Relaxed structures: In2Ga4SeS5

Sheets with different numbers of layers were taken from layered In2Ga4SeS5, stacked as in the bulk. Each sheet stands free in vacuum, and its atoms and in-plane lattice relaxed.

In2Ga4SeS5 (Cm), relaxed in PBE+D3(BJ):
{"group": "Cm", "cell": {"a": 19.059, "b": 3.712, "c": 9.055, "beta": 117.51}, "sites": [["Ga", "2a", 0.0346, 0, 0.916], ["Ga", "2a", 0.208, 0.5, 0.2388], ["Ga", "2a", 0.3715, 0, 0.5681], ["Ga", "2a", 0.4636, 0.5, 0.0847], ["In", "2a", 0.1325, 0.5, 0.4169], ["In", "2a", 0.2987, 0, 0.7524], ["S", "2a", 0.0107, 0.5, 0.7332], ["S", "2a", 0.1766, 0, 0.0557], ["S", "2a", 0.3271, 0.5, 0.9588], ["S", "2a", 0.3483, 0.5, 0.387], ["S", "2a", 0.4837, 0, 0.2582], ["Se", "2a", 0.1446, 0, 0.6302]]}

A sheet of In2Ga4SeS5 (Cm), 1 layer, relaxed in r2SCAN+D3(BJ):
12
Lattice="3.6992 0 0 -1.8496 9.6096 0 0 0 18.1604" pbc="T T F"
Se 0 4.276 6.484
S 1.85 7.615 6.817
S 1.85 0.937 6.949
In 1.85 3.218 7.968
In 0 6.415 7.979
Ga 1.85 9.582 7.992
Ga 1.85 9.597 10.441
Ga 1.85 3.23 10.571
Ga 0 6.387 10.589
S 0 2.111 11.524
S 0 8.559 11.506
S 1.85 5.34 11.631

A sheet of In2Ga4SeS5 (Cm), 1 layer, relaxed in PBE+D3(BJ):
12
Lattice="3.7138 0 0 -1.8569 9.6426 0 0 0 18.1604" pbc="T T F"
Se 0 4.289 6.455
S 1.857 7.638 6.794
S 1.857 0.942 6.924
In 1.857 3.231 7.964
In 0 6.433 7.973
Ga 1.857 9.617 7.986
Ga 1.857 9.63 10.447
Ga 1.857 3.242 10.578
Ga 0 6.409 10.594
S 0 2.118 11.549
S 0 8.589 11.531
S 1.857 5.36 11.657

A sheet of In2Ga4SeS5 (Cm), 2 layers, relaxed in r2SCAN+D3(BJ):
24
Lattice="3.7001 0 0 -1.8501 9.6121 0 0 0 26.0921" pbc="T T F"
Se 0 4.27 6.446
S 1.85 7.613 6.78
S 1.85 0.938 6.905
In 1.85 3.217 7.934
In 0 6.409 7.939
Ga 1.85 9.586 7.945
Ga 1.85 9.601 10.392
Ga 1.85 3.232 10.54
Ga 0 6.375 10.547
S 0 8.554 11.444
S 0 2.109 11.485
S 1.85 5.342 11.596
Se 1.85 9.533 14.492
S 1.85 3.265 14.78
S 0 6.204 14.903
Ga 1.85 5.24 15.945
In 0 2.073 15.952
In 0 8.468 15.963
Ga 1.85 5.254 18.401
Ga 0 2.042 18.559
Ga 0 8.484 18.561
S 0 4.217 19.467
S 1.85 7.366 19.511
S 1.85 0.994 19.601

A sheet of In2Ga4SeS5 (Cm), 2 layers, relaxed in PBE+D3(BJ):
24
Lattice="3.7143 0 0 -1.8572 9.6437 0 0 0 26.0921" pbc="T T F"
Se 0 4.283 6.456
S 1.857 7.637 6.795
S 1.857 0.947 6.916
In 1.857 3.231 7.97
In 0 6.428 7.971
Ga 1.857 9.622 7.973
Ga 1.857 9.635 10.431
Ga 1.857 3.246 10.587
Ga 0 6.396 10.59
S 0 2.117 11.547
S 0 8.584 11.501
S 1.857 5.363 11.66
Se 1.857 9.56 14.431
S 1.857 3.272 14.72
S 0 6.225 14.84
In 0 2.076 15.909
Ga 1.857 5.257 15.901
In 0 8.495 15.924
Ga 1.857 5.271 18.368
Ga 0 2.048 18.526
Ga 0 8.511 18.533
S 0 4.231 19.453
S 1.857 7.387 19.5
S 1.857 0.997 19.589
